Tetragonal Ca2HFCl2 from first principles

This crystal was modelled from Sr2HFCl2 (P-4m2) by replacing Sr by Ca.

r2SCAN: meta-GGA DFT (our DFT code), gave the structure
HSE06: hybrid DFT (VASP), relaxed for itself
PBEsol: plane-wave DFT (our DFT code), relaxed for itself
RPA@r2SCAN: random-phase approximation (VASP), at the r2SCAN geometry

Computing times, on virtual CPUs of a shared AMD EPYC server
Method | k-points | One run
r2SCAN (our DFT code) | 6×6×4 | 21 s on 1 CPU
PBEsol (our DFT code) | 6×6×4 | 13 s on 1 CPU
TPSS (VASP) | 6×6×4 | not given
HSE12 (our DFT code) | 4×4×3 | 37 s on 1 CPU
HSE06 (VASP) | 4×4×3 | not given
RPA@r2SCAN (VASP) | n/a | not given
One run is the wall time to compute the 6-atom cell from scratch, at fixed geometry with those k-points, plus any analysis of its bands, orbitals and charges, which differs between methods. Semilocal runs correct the energies, forces and stresses of HSE12 (our DFT code) and HSE06 (VASP) for a coarse k-mesh, and a single run's time leaves them out. The RPA's time for a cell covers about twenty starts of its program, on the primitive cell and several k-meshes, which count as one run.

The RPA's numerical error is about 5 meV per atom in a crystal with a clear gap and 15 in one without, or at times three times that, so it doesn't resolve smaller differences. The HSE06 k-mesh is coarse, which can put its gap about 0.05 eV off.

data_Ca2HFCl2
_symmetry_space_group_name_H-M 'P-4m2'
_symmetry_Int_Tables_number 115
_cell_length_a 3.847
_cell_length_b 3.847
_cell_length_c 6.864
_cell_angle_alpha 90
_cell_angle_beta 90
_cell_angle_gamma 90
loop_
_atom_site_label
_atom_site_fract_x
_atom_site_fract_y
_atom_site_fract_z
H1 0 0 0
F1 0.5 0.5 0
Cl1 0.5 0 0.3505
Ca1 0 0.5 0.1918

Band gap (eV): r2SCAN gives 4.83, HSE06 gives 5.62, PBEsol gives 4.08
Formation energy (eV/atom): r2SCAN gives −2.627, HSE06 gives −2.450, PBEsol gives −2.410, RPA@r2SCAN gives −2.596
Volume per atom (Å³): r2SCAN gives 16.93, HSE06 gives 17.19, PBEsol gives 16.38
Mean static permittivity: r2SCAN gives 10.0, PBEsol gives 10.5
Bulk modulus (GPa): PBEsol gives 53
Harmonic-mean electron mass (m_e): r2SCAN gives 0.637, HSE06 gives 0.560, PBEsol gives 0.588
Harmonic-mean hole mass (m_e): r2SCAN gives 1.41, HSE06 gives 1.35, PBEsol gives 1.32

In r2SCAN the gap is indirect; the valence edge is mainly H s and Cl p; the conduction edge is mainly Ca d. The cohesive energies that follow leave out zero-point motion and spin-orbit coupling. Auxiliary-field quantum Monte Carlo (AFQMC, in our DFT code with VASP) gives a cohesive energy of 4.23 ± 0.08 eV/atom at the r2SCAN geometry, while PBEsol gives 4.26, r2SCAN gives 4.29, Hartree-Fock gives 3.24 and the RPA on Hartree-Fock's orbitals gives 4.07.

At 0 K, r2SCAN finds no imaginary vibration at the zone centre.